Cubic Sr2ScPO6 from first principles

Sr2ScPO6 was modelled from Sr2ScSbO6 (I4/m) by replacing Sb by P.

How was it computed?
We optimised the atoms and lattice with plane-wave r2SCAN in our DFT code, keeping the symmetry. We then ran the hybrid HSE06 (our DFT code) and the hybrid HISS+SOC (our DFT code) on the result. For comparison we relaxed it with PBEsol (our DFT code).

Computing times, on virtual CPUs of a shared AMD EPYC server
Method | k-points | One run
r2SCAN (our DFT code) | 6×6×6 | 17 s on 1 CPU
PBEsol (our DFT code) | 6×6×6 | 14 s on 1 CPU
TASK (VASP) | 6×6×6 | not given
HSE06 (our DFT code) | 3×3×3 | 26 s on 1 CPU
HISS+SOC (our DFT code) | 3×3×3 | 66 s on 2 CPUs
RPA@r2SCAN (VASP) | n/a | not given
HSE06+BSE (VASP) | 6×6×6 | not given
One run is the wall time to compute the 10-atom cell from scratch, at fixed geometry with those k-points, plus any analysis of its bands, orbitals and charges, which differs between methods. The time of a method with +BSE in its name includes its semilocal bands and screening, but not the run whose gap it borrows. The RPA's time for a cell covers about twenty starts of its program, on the primitive cell and several k-meshes, which count as one run.

The formation energy's elemental references include orthorhombic P. HISS is a doubly range-separated hybrid on PBE, with exact exchange only at middle range.

Where are the atoms?
The crystal is cubic (Fm-3m). Its primitive cell in POSCAR format:
Sr2ScPO6
1.0
0.0457 -5.3914 0
5.3914 0.0457 0
-2.7186 2.6728 3.8124
O Sc Sr P
6 1 2 1
Direct
0.2732 0.2732 0
0.7268 0.7268 0
0.2732 0.2732 0.5463
0.7268 0.7268 0.4537
0.2732 0.7268 0
0.7268 0.2732 0
0 0 0
0.75 0.25 0.5
0.25 0.75 0.5
0.5 0.5 0

Sc has 6 O at 2.08 Å; P has 6 O at 1.73 Å.

What does the calculation predict?
Property | Method and value
Band gap (eV) | r2SCAN gives 4.34, HSE06 gives 5.64, PBEsol gives 3.85, HISS+SOC gives 6.59
Formation energy (eV/atom) | r2SCAN gives −3.121, PBEsol gives −2.987
Volume per atom (Å³) | r2SCAN gives 11.08, PBEsol gives 10.96
Mean static permittivity | r2SCAN gives 21.4, PBEsol gives 22.6
Bulk modulus (GPa) | PBEsol gives 184
Harmonic-mean electron mass (m_e) | r2SCAN gives 1.095, PBEsol gives 0.962
Mean electronic permittivity | r2SCAN gives 4.02, PBEsol gives 4.38

In r2SCAN the gap is direct; the valence edge is mainly O p; the conduction edge is mainly Sc d. Excitons were added by the Bethe-Salpeter equation (HSE06+BSE, in VASP), on r2SCAN bands moved rigidly to the gap of HSE06. In tests, such excitons' binding energies lay 10 to 90% above those of published calculations. The ions are held still. In a polar crystal their screening weakens the real binding, at times severalfold if it is well under 1 eV. The equation's k-mesh and limited bands can put its refractive index 5% off, or 10% near the absorption edge. HSE06's gap is often 1 to 3 eV too narrow in a wide-gap crystal, and about 1 eV in a thin film, which puts the excitons too low by as much, and an index up to 15% too high. In HSE06+BSE, the lowest direct exciton's binding energy is 0.74 eV and the mean refractive index at 589 nm is 2.00. The binding energy counts from the smallest direct gap, and that exciton is dark or weak.

What is known of its stability?
At 0 K, r2SCAN finds no imaginary vibration at the zone centre. The RPA's numerical error is about 5 meV per atom in a crystal with a clear gap and 15 in one without, or at times three times that, so it doesn't resolve smaller differences. In RPA@r2SCAN (VASP), at the r2SCAN geometry, this crystal's formation energy from the elements is −3.134 eV/atom.